Nb3C (Immm)

Nb3C was built from Ti3C (Immm) by replacing Ti by Nb.

The geometry is from r2SCAN (our DFT code, 500 eV cutoff) under symmetry constraints. Values from PBEsol (our DFT code) follow a separate relaxation.

Computing times, on virtual CPUs of a shared AMD EPYC server
Method | k-points | One run
r2SCAN (our DFT code) | 12×12×12 | 61 s on 1 CPU
r2SCAN (VASP) | 12×12×12 | not given
PBEsol (our DFT code) | 12×12×12 | 29 s on 1 CPU
r2SCAN+rVV10 (our DFT code) | 12×12×12 | 37 s on 1 CPU
SCAN+rVV10 (VASP) | 12×12×12 | not given
HISS (our DFT code) | 10×10×10 | 31 s on 6 CPUs
HSE06 (our DFT code) | 10×10×10 | 34 s on 6 CPUs
One run is the wall time to compute the 4-atom cell from scratch, at fixed geometry with those k-points, plus any analysis of its bands, orbitals and charges, which differs between methods.

A machine-learned potential finds that this structure, once disturbed, distorts and gains at least 60 meV per atom. The formation energy's elemental references include diamond-cubic C. The plasma energy is the unscreened one, from the bands' slopes on the Fermi surface, which was sampled on a fine grid of its own, and not on the k-mesh. It is not the plasmon's energy, which is shifted by transitions between bands. Among metals that have been measured, Drude fits to optical data mostly come within 10% of such values for simple and noble metals. They are up to about 40% lower for transition metals and their compounds, and lower still for strongly correlated ones. The mean over directions is a root mean square. The product ρλ of resistivity and mean free path follows from the Fermi surface alone, which was sampled on a fine grid of its own, and not on the k-mesh. It assumes one mean free path λ for all electrons, and gives neither ρ nor λ by itself. The smaller it is, the less resistivity a thin film's or wire's surfaces add. As a guide to real films it is rough: among metals that have been measured, fits to resistivity against thickness match it for some, and are larger for most, at times tenfold. The mean over directions is a harmonic one.

The crystal is orthorhombic (Immm). Its primitive cell in POSCAR format:
Nb3C
1.0
-3.0756 0 0
0 4.5985 0
1.5378 -2.2992 -4.3812
C Nb
1 3
Direct
0 0.5 0
0 0 0
0.6679 0.6679 0.3357
0.3321 0.3321 0.6643

Property | Method and value
Formation energy (eV/atom) | r2SCAN gives −0.304, PBEsol gives −0.255
Volume per atom (Å³) | r2SCAN gives 15.49, PBEsol gives 15.09
Drude plasma energy (mean over directions), in eV | r2SCAN gives 4.07, PBEsol gives 4.09
Resistivity times mean free path, ρλ (mean over directions), in 10⁻¹⁶ Ω m² | r2SCAN gives 12.4, PBEsol gives 11.5

It has no band gap in r2SCAN, and the states at the Fermi level are mainly Nb d. It has none in HISS or HSE06 either.

At 0 K, PBEsol finds it unstable against strain.